Computed properties of Nb5Ru6Pd (Immm)

The starting structure is a calculated one from the Alexandria database (agm006075100).

How was it computed?
Our DFT code relaxed the cell in r2SCAN, with our DFT code's soft PAW datasets, plane waves to 500 eV, Gaussian smearing of 0.1 eV. That geometry also served for the hybrid HSE06 (our DFT code). A copy was also relaxed with PBEsol (our DFT code).

Computing times, on virtual CPUs of a shared AMD EPYC server
Method | k-points | One run
r2SCAN (our DFT code) | 7×7×7 | 1.7 min on 1 CPU
r2SCAN (VASP) | 7×7×7 | not given
PBEsol (our DFT code) | 7×7×7 | 69 s on 1 CPU
r2SCAN+SOC (our DFT code) | 7×7×7 | 90 s on 4 CPUs
HSE06 (our DFT code) | 7×7×7 | 44 s on 16 CPUs
One run is the wall time to compute the 12-atom cell from scratch, at fixed geometry with those k-points, plus any analysis of its bands, orbitals and charges, which differs between methods.

HSE06 tends to make a metal's bands too wide and its moments too large, so a GGA is often nearer to measurement. The density of states is a broadened average over interpolated bands, and can be 20% or more from the value at the Fermi level itself.

Where are the atoms?
data_Nb5Ru6Pd
_symmetry_space_group_name_H-M 'Immm'
_symmetry_Int_Tables_number 71
_cell_length_a 4.324
_cell_length_b 6.736
_cell_length_c 12.823
_cell_angle_alpha 90
_cell_angle_beta 90
_cell_angle_gamma 90
loop_
_atom_site_label
_atom_site_fract_x
_atom_site_fract_y
_atom_site_fract_z
Nb1 0 0 0
Nb2 0 0 0.357
Nb3 0.5 0 0.1793
Ru1 0.5 0.2211 0
Ru2 0 0.23 0.1701
Pd1 0 0.5 0

What is known of its stability?
At 0 K, PBEsol finds no imaginary vibration at the zone centre, though the machine-learned potential PET-OMat-S finds a vibration that is very soft or unstable.

What does the calculation predict?
Formation energy (eV/atom): r2SCAN gives −0.275, PBEsol gives −0.215
Volume per atom (Å³): r2SCAN gives 15.56, PBEsol gives 15.26
Bulk modulus (GPa): PBEsol gives 253
Density of states within 0.4 eV of E_F (states/eV per atom): r2SCAN gives 0.70, HSE06 gives 0.47, PBEsol gives 0.78
Shear modulus (GPa): PBEsol gives 79
Debye temperature from elasticity (K): PBEsol gives 367

It has no band gap in r2SCAN, and the states at the Fermi level are mainly Nb d and Ru d. It has none in HSE06 either.